AuAg4 (I4/m)

The starting structure is a calculated one from the Alexandria database (agm003194886).

r2SCAN: meta-GGA DFT (VASP), gave the structure
PBEsol: plane-wave DFT (VASP), relaxed for itself
PET-MAD-S 1.6: machine-learned potential, relaxed for itself

Computing times, on virtual CPUs of a shared Intel Xeon server
Method | k-points | One run
r2SCAN (VASP) | 11×11×11 | 5.8 min on 1 CPU
PBEsol (VASP) | 11×11×11 | 2 min on 1 CPU
rMGGAC (VASP) | 11×11×11 | 82 s on 8 CPUs
HSE06 (VASP) | 10×10×10 | 99 min on 16 CPUs
PET-MAD-S 1.6 | n/a | under 1 s on 1 CPU
One run is the wall time to compute the 5-atom cell from scratch, at fixed geometry with those k-points, plus any analysis of its bands, orbitals and charges, which differs between methods. HSE06 (VASP) takes its exact exchange from every second k-point along each axis.

The density of states is a broadened average over interpolated bands, and can be 20% or more from the value at the Fermi level itself.

Property | r2SCAN | PBEsol | PET-MAD-S 1.6
Formation energy (eV/atom) | −0.048 | −0.036 | −0.037
Volume per atom (Å³) | 17.36 | 16.69 | 17.54
Bulk modulus (GPa) | n/a | 129 | 92
Density of states at E_F (states/eV per atom) | 0.25 | 0.26 | n/a
Shear modulus (GPa) | n/a | 34 | 28
Debye temperature from elasticity (K) | n/a | 218 | 197
Highest phonon at Γ (cm⁻¹) | n/a | 158 | 139

It has no band gap in r2SCAN. It has none in HSE06 either.

A sample of this composition has been made, with a cell that fits Fm-3m (McKeehan, 1922).

At 0 K, PBEsol finds no imaginary vibration at the zone centre.

The crystal is tetragonal (I4/m). Its primitive cell in fractional coordinates:
a, b, c = 5.027, 5.027, 5.027 Å; α, β, γ = 99.73°, 99.73°, 131.46°
Ag 0.1997 0.3996 0.5993
Ag 0.8003 0.6004 0.4007
Ag 0.6004 0.1997 0.8002
Ag 0.3996 0.8003 0.1998
Au 0 0 0